Orthorhombic W3TaGeSi7 from first principles

This crystal was modelled from W3MoGeSi7 (Imm2; itself made from WSi2 by substitution) by replacing Mo by Ta.

PBEsol: plane-wave DFT (GPAW), gave the structure
SevenNet-0: machine-learned potential, relaxed for itself

Computing times, on virtual CPUs of a shared server
Method | k-points | One run
PBEsol (GPAW) | 7×7×7 | 2.3 min on 6 CPUs
r2SCAN (GPAW) | 7×7×7 | 7.6 min on 8 CPUs
SevenNet-0 | n/a | under 1 s on 1 CPU
One run is the wall time to compute the 12-atom cell from scratch, at fixed geometry with those k-points, plus any analysis of its bands, orbitals and charges, which differs between methods.

The density of states is a broadened average over interpolated bands, and can be 20% or more from the value at the Fermi level itself.

Method | Formation energy (eV/atom) | Volume per atom (Å³) | Bulk modulus (GPa) | Density of states within 0.4 eV of E_F (states/eV per atom)
PBEsol | −0.399 | 13.84 | n/a | 0.24
SevenNet-0 | −0.363 | 14.21 | 193 | n/a

It has no band gap in PBEsol, and the states at the Fermi level are mainly W d and Ta d.

At 0 K, SevenNet-0 finds no imaginary vibration at the zone centre.

data_W3TaGeSi7
_symmetry_space_group_name_H-M 'Imm2'
_symmetry_Int_Tables_number 44
_cell_length_a 4.57
_cell_length_b 9.144
_cell_length_c 7.95
_cell_angle_alpha 90
_cell_angle_beta 90
_cell_angle_gamma 90
loop_
_atom_site_label
_atom_site_fract_x
_atom_site_fract_y
_atom_site_fract_z
Si1 0 0 0.6642
Si2 0 0 0.3331
Si3 0.5 0 0.1679
Si4 0 0.2462 0.1649
Si5 0 0.2488 0.8343
Ge1 0 0.5 0.3329
Ta1 0.5 0 0.4982
W1 0 0 0.0023
W2 0 0.2483 0.5016